Relaxed structures: Ba5Hf4S13

In Ba5Hf4S13, one Ba atom in 10 (site 2 of 3) was replaced by Ca, Rb or Pb. All runs used one cell of 44 atoms, in which the atoms and the lattice relaxed.

Ba5Hf4S13 (I4/mmm), relaxed in r2SCAN:
{"group": "I4/mmm", "cell": {"a": 4.988, "c": 45.577}, "sites": [["Ba", "2a", 0, 0, 0], ["Ba", "4e", 0, 0, 0.1071], ["Ba", "4e", 0, 0, 0.2109], ["Hf", "4e", 0, 0, 0.3339], ["Hf", "4e", 0, 0, 0.4449], ["S", "2b", 0, 0, 0.5], ["S", "4e", 0, 0, 0.2794], ["S", "4e", 0, 0, 0.3903], ["S", "8g", 0, 0.5, 0.0546], ["S", "8g", 0, 0.5, 0.1633]]}

Ba5Hf4S13 (I4/mmm), relaxed in r2SCAN+rVV10:
{"group": "I4/mmm", "cell": {"a": 4.968, "c": 45.385}, "sites": [["Ba", "2a", 0, 0, 0], ["Ba", "4e", 0, 0, 0.1072], ["Ba", "4e", 0, 0, 0.2109], ["Hf", "4e", 0, 0, 0.3338], ["Hf", "4e", 0, 0, 0.4449], ["S", "2b", 0, 0, 0.5], ["S", "4e", 0, 0, 0.2792], ["S", "4e", 0, 0, 0.3903], ["S", "8g", 0, 0.5, 0.0546], ["S", "8g", 0, 0.5, 0.1632]]}

Ba5Hf4S13 (I4/mmm), relaxed in HSE06:
{"group": "I4/mmm", "cell": {"a": 4.985, "c": 45.512}, "sites": [["Ba", "2a", 0, 0, 0], ["Ba", "4e", 0, 0, 0.107], ["Ba", "4e", 0, 0, 0.2108], ["Hf", "4e", 0, 0, 0.3336], ["Hf", "4e", 0, 0, 0.4448], ["S", "2b", 0, 0, 0.5], ["S", "4e", 0, 0, 0.2793], ["S", "4e", 0, 0, 0.3902], ["S", "8g", 0, 0.5, 0.0546], ["S", "8g", 0, 0.5, 0.1634]]}

Ba5Hf4S13 (I4/mmm), relaxed in HISS:
{"group": "I4/mmm", "cell": {"a": 4.971, "c": 45.437}, "sites": [["Ba", "2a", 0, 0, 0], ["Ba", "4e", 0, 0, 0.1072], ["Ba", "4e", 0, 0, 0.2111], ["Hf", "4e", 0, 0, 0.3338], ["Hf", "4e", 0, 0, 0.4448], ["S", "2b", 0, 0, 0.5], ["S", "4e", 0, 0, 0.2794], ["S", "4e", 0, 0, 0.3903], ["S", "8g", 0, 0.5, 0.0546], ["S", "8g", 0, 0.5, 0.1634]]}

Ca substituting for Ba (site 2 of 3) in Ba5Hf4S13 (I4/mmm), 1 in 10, relaxed in r2SCAN (doubtful: the result may have an error that comes from the set-up or the analysis):
44
Lattice="-4.9836 4.9836 0 -4.9836 -4.9836 0 2.4918 2.4918 22.8068" pbc="T T T"
S -2.492 -2.492 0.021
S -2.492 2.492 0.023
S -4.984 -2.528 2.508
S -7.512 0 2.508
S -2.455 0 2.508
S -4.984 2.529 2.508
Hf -2.492 -2.492 2.566
Hf -2.492 2.492 2.569
Ca 0 0 4.149
S -2.492 -2.492 5.008
S -2.492 2.492 5.009
Ba -4.984 0 5.064
S -4.984 -2.471 7.479
S -7.454 0 7.479
S -2.513 0 7.479
S -4.984 2.471 7.479
Hf -2.492 -2.492 7.607
Hf -2.492 2.492 7.608
Ba -4.984 0 9.631
Ba 0 0 9.586
S -2.492 -2.492 10.089
S -2.492 2.492 10.09
S -4.984 0 12.773
S 0 0 12.761
Ba -2.492 -2.492 13.186
Ba -2.492 2.492 13.187
Hf -4.984 0 15.242
Hf 0 0 15.231
S -2.491 0 15.384
S -4.984 2.492 15.384
S 0 2.491 15.384
S -2.492 4.984 15.384
S -4.984 0 17.827
S 0 0 17.825
Ba -2.492 -2.492 17.894
Ba -2.492 2.492 17.899
Hf -4.984 0 20.312
S -2.492 0.002 20.337
Hf 0 0 20.307
S -4.982 2.492 20.337
S -0.002 2.492 20.337
S -2.492 4.982 20.337
Ba -2.492 -2.492 22.705
Ba -2.492 2.492 22.747

Ca substituting for Ba (site 2 of 3) in Ba5Hf4S13 (I4/mmm), 1 in 10, relaxed in PBEsol (doubtful: the result may have an error that comes from the set-up or the analysis):
44
Lattice="-4.9359 4.9359 0 -4.9358 -4.9358 0 2.4679 2.4679 22.5219" pbc="T T T"
S -2.468 -2.468 0.019
S -2.468 2.468 0.021
S -4.936 -2.5 2.465
Hf -2.468 -2.468 2.54
S -7.436 0 2.465
S -2.436 0 2.465
S -4.936 2.5 2.465
Hf -2.468 2.468 2.544
Ca 0 0 4.061
S -2.468 -2.468 4.964
Ba -4.936 0 5.008
S -2.468 2.468 4.966
S -4.936 -2.443 7.392
S -7.379 0 7.392
S -2.492 0 7.392
S -4.936 2.444 7.392
Hf -2.468 -2.468 7.539
Hf -2.468 2.468 7.541
Ba -4.936 0 9.501
Ba 0 0 9.455
S -2.468 -2.468 9.999
S -2.468 2.468 10
S -4.936 0 12.587
S 0 0 12.572
Ba -2.468 -2.468 13.046
Ba -2.468 2.468 13.047
Hf -4.936 0 15.035
Hf 0 0 15.022
S -2.467 0 15.195
S -4.936 2.469 15.195
S 0 2.467 15.195
S -2.469 4.936 15.195
S -4.936 0 17.591
S 0 0 17.588
Ba -2.468 -2.468 17.677
Ba -2.468 2.468 17.682
Hf 0 0 20.047
Hf -4.936 0 20.055
S -2.468 0.002 20.078
S -4.934 2.468 20.078
S -0.002 2.468 20.078
S -2.468 4.934 20.078
Ba -2.468 -2.468 22.404
Ba -2.468 2.468 22.45

Ca substituting for Ba (site 2 of 3) in Ba5Hf4S13 (I4/mmm), 1 in 10, relaxed in r2SCAN+rVV10 (doubtful: the result may have an error that comes from the set-up or the analysis):
44
Lattice="-4.9635 4.9635 0 -4.9635 -4.9635 0 2.4817 2.4817 22.7025" pbc="T T T"
S -2.482 -2.482 0.021
S -2.482 2.482 0.023
S -4.963 -2.517 2.499
S -7.48 0 2.499
S -2.447 0 2.499
S -4.963 2.517 2.499
Hf -2.482 -2.482 2.552
Hf -2.482 2.482 2.553
Ca 0 0 4.186
S -2.482 -2.482 4.989
Ba -4.963 0 5.024
S -2.482 2.482 4.989
S -4.964 -2.464 7.434
S -7.428 0 7.434
S -2.499 0 7.434
S -4.963 2.464 7.434
Hf -2.482 -2.482 7.571
Hf -2.482 2.482 7.572
Ba 0 0 9.542
Ba -4.963 0 9.582
S -2.482 -2.482 10.05
S -2.482 2.482 10.05
S -4.963 0 12.701
S 0 0 12.689
Ba -2.482 -2.482 13.127
Ba -2.482 2.482 13.127
Hf -4.963 0 15.166
Hf 0 0 15.156
S -2.481 0 15.316
S -4.964 2.482 15.316
S 0 2.481 15.316
S -2.482 4.964 15.316
S -4.963 0 17.741
S 0 0 17.738
Ba -2.482 -2.482 17.815
Ba -2.482 2.482 17.819
Hf -4.963 0 20.216
S -2.482 0.002 20.244
Hf 0 0 20.211
S -4.962 2.482 20.244
S -0.002 2.482 20.244
S -2.482 4.962 20.244
Ba -2.482 -2.482 22.617
Ba -2.482 2.482 22.655

Ca substituting for Ba (site 2 of 3) in Ba5Hf4S13 (I4/mmm), 1 in 10, relaxed in HSE06 (doubtful: the result may have an error that comes from the set-up or the analysis):
44
Lattice="-4.9816 4.9816 0 -4.9815 -4.9815 0 2.4908 2.4908 22.7769" pbc="T T T"
S -2.491 -2.491 0.02
S -2.491 2.491 0.021
S -4.982 -2.528 2.502
S -7.509 0 2.502
S -2.454 0 2.502
S -4.981 2.528 2.502
Hf -2.491 -2.491 2.567
Hf -2.491 2.491 2.57
Ca 0 0 4.123
S -2.491 -2.491 5.007
S -2.491 2.491 5.008
Ba -4.982 0 5.074
S -4.982 -2.466 7.48
S -7.448 0 7.48
S -2.515 0 7.48
S -4.982 2.467 7.48
Hf -2.491 -2.491 7.609
Hf -2.491 2.491 7.611
Ba -4.982 0 9.618
Ba 0 0 9.57
S -2.491 -2.491 10.084
S -2.491 2.491 10.085
S 0 0 12.74
S -4.982 0 12.753
Ba -2.491 -2.491 13.172
Ba -2.491 2.491 13.173
Hf -4.982 0 15.213
Hf 0 0 15.202
S -2.49 0 15.36
S -4.982 2.492 15.36
S 0 2.49 15.36
S -2.492 4.982 15.36
S -4.982 0 17.8
S 0 0 17.798
Ba -2.491 -2.491 17.87
Ba -2.491 2.491 17.875
Hf -4.982 0 20.283
S -2.491 0.002 20.308
Hf 0 0 20.278
S -4.98 2.491 20.308
S -0.002 2.491 20.308
S -2.491 4.98 20.308
Ba -2.491 -2.491 22.665
Ba -2.491 2.491 22.704

Ca substituting for Ba (site 2 of 3) in Ba5Hf4S13 (I4/mmm), 1 in 10, relaxed in HISS (doubtful: the result may have an error that comes from the set-up or the analysis):
44
Lattice="-4.9678 4.9678 0 -4.9678 -4.9678 0 2.4839 2.4839 22.7321" pbc="T T T"
S -2.484 -2.484 0.02
S -2.484 2.484 0.021
S -4.968 -2.521 2.502
S -7.489 0 2.502
S -2.447 0 2.502
S -4.968 2.521 2.502
Hf -2.484 -2.484 2.554
Hf -2.484 2.484 2.556
Ca 0 0 4.173
S -2.484 -2.484 4.992
S -2.484 2.484 4.993
Ba -4.968 0 5.057
S -4.968 -2.461 7.46
S -7.429 0 7.46
S -2.507 0 7.46
S -4.968 2.461 7.46
Hf -2.484 -2.484 7.58
Hf -2.484 2.484 7.58
Ba -4.968 0 9.606
Ba 0 0 9.561
S -2.484 -2.484 10.053
S -2.484 2.484 10.054
S -4.968 0 12.731
S 0 0 12.719
Ba -2.484 -2.484 13.133
Ba -2.484 2.484 13.133
Hf -4.968 0 15.188
Hf 0 0 15.178
S -2.483 0 15.329
S -4.968 2.485 15.329
S 0 2.483 15.329
S -2.485 4.968 15.329
Ba -2.484 -2.484 17.828
S -4.968 0 17.766
S 0 0 17.764
Ba -2.484 2.484 17.832
Hf -4.968 0 20.242
Hf 0 0 20.238
S -2.484 0.002 20.27
S -4.966 2.484 20.27
S -0.002 2.484 20.27
S -2.484 4.966 20.27
Ba -2.484 -2.484 22.636
Ba -2.484 2.484 22.672

Rb substituting for Ba (site 2 of 3) in Ba5Hf4S13 (I4/mmm), 1 in 10, spin-polarized, relaxed in r2SCAN:
44
Lattice="-4.9919 4.9919 0 -4.9917 -4.9917 0 2.4959 2.4959 22.7881" pbc="T T T"
Ba -4.992 0 0.011
Ba 0 0 0.028
S -4.992 -2.467 2.387
S -7.458 0 2.387
S -2.525 0 2.387
S -4.992 2.467 2.387
Hf -2.496 -2.496 2.557
Hf -2.496 2.496 2.558
S -2.496 -2.496 4.987
Ba -4.992 0 4.958
Rb 0 0 4.952
S -2.496 2.496 4.987
S -4.992 -2.468 7.474
S -7.46 0 7.474
S -2.524 0 7.474
S -4.992 2.468 7.474
Hf -2.496 -2.496 7.586
Hf -2.496 2.496 7.586
Ba -4.992 0 9.619
Ba 0 0 9.587
S -2.496 -2.496 10.069
S -2.496 2.496 10.069
S 0 0 12.74
S -4.992 0 12.751
Ba -2.496 -2.496 13.174
Ba -2.496 2.496 13.174
Hf -4.992 0 15.224
Hf 0 0 15.217
S -2.495 0 15.357
S -4.992 2.497 15.357
S 0 2.495 15.357
S -2.497 4.992 15.357
S -4.992 0 17.794
S 0 0 17.792
Ba -2.496 -2.496 17.899
Ba -2.496 2.496 17.897
Hf -4.992 0 20.293
S -2.496 -0.001 20.282
Hf 0 0 20.29
S -4.993 2.496 20.282
S 0.001 2.496 20.282
S -2.496 4.993 20.282
S -4.992 0 22.771
S 0 0 22.769

Rb substituting for Ba (site 2 of 3) in Ba5Hf4S13 (I4/mmm), 1 in 10, spin-polarized, relaxed in PBEsol:
44
Lattice="-4.9436 4.9436 0 -4.9435 -4.9435 0 2.4718 2.4718 22.4997" pbc="T T T"
Ba -4.944 0 0.017
Ba 0 0 0.031
S -4.944 -2.439 2.34
S -7.383 0 2.34
S -2.504 0 2.34
S -4.943 2.439 2.34
Hf -2.472 -2.472 2.528
Hf -2.472 2.472 2.53
S -2.472 -2.472 4.94
Ba -4.944 0 4.894
Rb 0 0 4.886
S -2.472 2.472 4.941
S -4.944 -2.441 7.383
S -7.385 0 7.383
S -2.502 0 7.383
S -4.944 2.442 7.383
Hf -2.472 -2.472 7.515
Hf -2.472 2.472 7.516
Ba -4.944 0 9.486
Ba 0 0 9.454
S -2.472 -2.472 9.975
S -2.472 2.472 9.976
S 0 0 12.549
S -4.944 0 12.562
Ba -2.472 -2.472 13.03
Ba -2.472 2.472 13.031
Hf -4.944 0 15.014
Hf 0 0 15.005
S -2.471 0 15.165
S -4.944 2.473 15.165
S 0 2.471 15.165
S -2.473 4.944 15.165
S -4.944 0 17.556
S 0 0 17.553
Ba -2.472 -2.472 17.682
Ba -2.472 2.472 17.681
Hf -4.944 0 20.032
S -2.472 -0.002 20.016
Hf 0 0 20.027
S -4.945 2.472 20.016
S 0.002 2.472 20.016
S -2.472 4.945 20.016
S -4.944 0 22.484
S 0 0 22.482

Rb substituting for Ba (site 2 of 3) in Ba5Hf4S13 (I4/mmm), 1 in 10, spin-polarized, relaxed in r2SCAN+rVV10:
44
Lattice="-4.9718 4.9718 0 -4.9716 -4.9716 0 2.4858 2.4858 22.6907" pbc="T T T"
Ba -4.972 0 0.004
Ba 0 0 0.022
S -4.972 -2.457 2.377
S -7.429 0 2.377
S -2.514 0 2.377
S -4.972 2.458 2.377
Hf -2.486 -2.486 2.547
Hf -2.486 2.486 2.548
Ba -4.972 0 4.937
Rb 0 0 4.93
S -2.486 -2.486 4.97
S -2.486 2.486 4.971
S -4.972 -2.459 7.436
S -7.431 0 7.436
S -2.513 0 7.436
S -4.972 2.459 7.436
Hf -2.486 -2.486 7.555
Hf -2.486 2.486 7.556
Ba 0 0 9.546
Ba -4.972 0 9.577
S -2.486 -2.486 10.036
S -2.486 2.486 10.036
S -4.972 0 12.688
S 0 0 12.677
Ba -2.486 -2.486 13.119
Ba -2.486 2.486 13.119
Hf 0 0 15.15
Hf -4.972 0 15.157
S -2.485 0 15.298
S -4.972 2.487 15.298
S 0 2.485 15.298
S -2.487 4.972 15.298
S -4.972 0 17.716
S 0 0 17.714
Ba -2.486 -2.486 17.816
Ba -2.486 2.486 17.815
Hf -4.972 0 20.207
S -2.486 -0.001 20.197
Hf 0 0 20.203
S -4.973 2.486 20.197
S 0.001 2.486 20.197
S -2.486 4.973 20.197
S -4.972 0 22.676
S 0 0 22.675

Pb substituting for Ba (site 2 of 3) in Ba5Hf4S13 (I4/mmm), 1 in 10, relaxed in r2SCAN (doubtful: the result may have an error that comes from the set-up or the analysis):
44
Lattice="-4.9879 4.9879 0 -4.9879 -4.9879 0 2.4939 2.4939 22.8089" pbc="T T T"
S -2.494 -2.494 0.018
S -2.494 2.494 0.019
S -4.988 -2.526 2.493
S -7.514 0 2.493
S -2.462 0 2.493
S -4.988 2.526 2.493
Hf -2.494 -2.494 2.57
Hf -2.494 2.494 2.573
Pb 0 0 4.248
S -2.494 -2.494 5.005
S -2.494 2.494 5.006
Ba -4.988 0 5.088
S -4.988 -2.468 7.483
S -7.456 0 7.483
S -2.52 0 7.483
S -4.988 2.468 7.483
Hf -2.494 -2.494 7.612
Hf -2.494 2.494 7.614
Ba -4.988 0 9.632
Ba 0 0 9.577
S -2.494 -2.494 10.092
S -2.494 2.494 10.093
S -4.988 0 12.776
S 0 0 12.76
Ba -2.494 -2.494 13.187
Ba -2.494 2.494 13.188
Hf -4.988 0 15.243
Hf 0 0 15.229
S -2.493 0 15.385
S -4.988 2.495 15.385
S 0 2.493 15.385
S -2.495 4.988 15.385
S -4.988 0 17.827
S 0 0 17.824
Ba -2.494 -2.494 17.892
Ba -2.494 2.494 17.892
Hf -4.988 0 20.313
S -2.494 0.002 20.335
Hf 0 0 20.307
S -4.986 2.494 20.335
S -0.002 2.494 20.335
S -2.494 4.986 20.335
Ba -2.494 -2.494 22.719
Ba -2.494 2.494 22.706

Pb substituting for Ba (site 2 of 3) in Ba5Hf4S13 (I4/mmm), 1 in 10, relaxed in PBEsol (doubtful: the result may have an error that comes from the set-up or the analysis):
44
Lattice="-4.9387 4.9387 0 -4.9386 -4.9386 0 2.4693 2.4693 22.5201" pbc="T T T"
S -2.469 -2.469 0.014
S -2.469 2.469 0.017
S -4.939 -2.495 2.451
Hf -2.469 -2.469 2.54
S -7.434 0 2.451
S -2.444 0 2.451
S -4.939 2.495 2.451
Hf -2.469 2.469 2.544
Pb 0 0 4.193
S -2.469 -2.469 4.96
Ba -4.939 0 5.023
S -2.469 2.469 4.962
S -4.939 -2.442 7.392
S -7.381 0 7.392
S -2.496 0 7.392
S -4.939 2.442 7.392
Hf -2.469 -2.469 7.541
Hf -2.469 2.469 7.543
Ba 0 0 9.446
Ba -4.939 0 9.5
S -2.469 -2.469 9.998
S -2.469 2.469 9.999
S -4.939 0 12.585
S 0 0 12.567
Ba -2.469 -2.469 13.044
Ba -2.469 2.469 13.045
Hf -4.939 0 15.032
Hf 0 0 15.017
S -2.468 0 15.192
S -4.939 2.47 15.192
S 0 2.468 15.192
S -2.47 4.939 15.192
S -4.939 0 17.587
S 0 0 17.583
Ba -2.469 -2.469 17.674
Ba -2.469 2.469 17.674
Hf 0 0 20.043
Hf -4.939 0 20.051
S -2.469 0.002 20.072
S -4.937 2.469 20.072
S -0.002 2.469 20.072
S -2.469 4.937 20.072
Ba -2.469 -2.469 22.429
Ba -2.469 2.469 22.405

Pb substituting for Ba (site 2 of 3) in Ba5Hf4S13 (I4/mmm), 1 in 10, relaxed in r2SCAN+rVV10 (doubtful: the result may have an error that comes from the set-up or the analysis):
44
Lattice="-4.9666 4.9666 0 -4.9666 -4.9666 0 2.4833 2.4833 22.701" pbc="T T T"
S -2.483 -2.483 0.018
S -2.483 2.483 0.02
S -4.967 -2.513 2.484
S -7.48 0 2.484
S -2.453 0 2.484
S -4.966 2.513 2.484
Hf -2.483 -2.483 2.554
Hf -2.483 2.483 2.557
Pb 0 0 4.274
S -2.483 -2.483 4.984
Ba -4.967 0 5.047
S -2.483 2.483 4.986
S -4.967 -2.461 7.437
S -7.428 0 7.437
S -2.505 0 7.437
S -4.967 2.461 7.437
Hf -2.483 -2.483 7.575
Hf -2.483 2.483 7.576
Ba 0 0 9.534
Ba -4.967 0 9.583
S -2.483 -2.483 10.052
S -2.483 2.483 10.053
S -4.967 0 12.702
S 0 0 12.687
Ba -2.483 -2.483 13.126
Ba -2.483 2.483 13.126
Hf -4.967 0 15.166
Hf 0 0 15.153
S -2.483 0 15.315
S -4.967 2.484 15.315
S 0 2.483 15.315
S -2.484 4.967 15.315
S -4.967 0 17.738
S 0 0 17.735
Ba -2.483 -2.483 17.808
Ba -2.483 2.483 17.808
Hf -4.967 0 20.215
S -2.483 0.002 20.239
Hf 0 0 20.208
S -4.965 2.483 20.239
S -0.002 2.483 20.239
S -2.483 4.965 20.239
Ba -2.483 -2.483 22.623
Ba -2.483 2.483 22.614

Pb substituting for Ba (site 2 of 3) in Ba5Hf4S13 (I4/mmm), 1 in 10, relaxed in HSE06 (doubtful: the result may have an error that comes from the set-up or the analysis):
44
Lattice="-4.9854 4.9854 0 -4.9854 -4.9854 0 2.4927 2.4927 22.7792" pbc="T T T"
S -2.493 -2.493 0.016
S -2.493 2.493 0.018
S -4.986 -2.528 2.487
S -7.513 0 2.487
S -2.457 0 2.487
S -4.985 2.528 2.487
Hf -2.493 -2.493 2.57
Hf -2.493 2.493 2.573
Pb 0 0 4.215
S -2.493 -2.493 5.003
S -2.493 2.493 5.004
Ba -4.985 0 5.104
S -4.985 -2.463 7.487
S -7.448 0 7.487
S -2.523 0 7.487
S -4.985 2.463 7.487
Hf -2.493 -2.493 7.615
Hf -2.493 2.493 7.616
Ba -4.985 0 9.621
Ba 0 0 9.563
S -2.493 -2.493 10.088
S -2.493 2.493 10.089
S 0 0 12.741
S -4.985 0 12.756
Ba -2.493 -2.493 13.173
Ba -2.493 2.493 13.174
Hf -4.985 0 15.214
Hf 0 0 15.201
S -2.492 0 15.362
S -4.986 2.494 15.362
S 0 2.492 15.362
S -2.494 4.986 15.362
S -4.985 0 17.801
S 0 0 17.798
Ba -2.493 -2.493 17.865
Ba -2.493 2.493 17.866
Hf -4.985 0 20.284
S -2.493 0.002 20.306
Hf 0 0 20.277
S -4.983 2.493 20.306
S -0.002 2.493 20.306
S -2.493 4.983 20.306
Ba -2.493 -2.493 22.677
Ba -2.493 2.493 22.657

Pb substituting for Ba (site 2 of 3) in Ba5Hf4S13 (I4/mmm), 1 in 10, relaxed in HISS (doubtful: the result may have an error that comes from the set-up or the analysis):
44
Lattice="-4.9713 4.9713 0 -4.9713 -4.9713 0 2.4856 2.4856 22.7372" pbc="T T T"
S -2.486 -2.486 0.017
S -2.486 2.486 0.019
S -4.971 -2.525 2.487
S -7.496 0 2.487
S -2.447 0 2.487
S -4.971 2.525 2.487
Hf -2.486 -2.486 2.561
Hf -2.486 2.486 2.564
Pb 0 0 4.224
S -2.486 -2.486 4.989
S -2.486 2.486 4.99
Ba -4.971 0 5.098
S -4.971 -2.456 7.471
S -7.427 0 7.471
S -2.516 0 7.471
S -4.971 2.456 7.471
Hf -2.486 -2.486 7.587
Hf -2.486 2.486 7.589
Ba -4.971 0 9.612
Ba 0 0 9.555
S -2.486 -2.486 10.06
S -2.486 2.486 10.061
S -4.971 0 12.739
S 0 0 12.723
Ba -2.486 -2.486 13.135
Ba -2.486 2.486 13.136
Hf -4.971 0 15.193
Hf 0 0 15.18
S -2.485 0 15.334
S -4.971 2.486 15.334
S 0 2.485 15.334
S -2.486 4.971 15.334
Ba -2.486 -2.486 17.823
S -4.971 0 17.77
S 0 0 17.767
Ba -2.486 2.486 17.824
Hf -4.971 0 20.247
Hf 0 0 20.241
S -2.486 0.002 20.271
S -4.969 2.486 20.271
S -0.002 2.486 20.271
S -2.486 4.969 20.271
Ba -2.486 -2.486 22.639
Ba -2.486 2.486 22.625
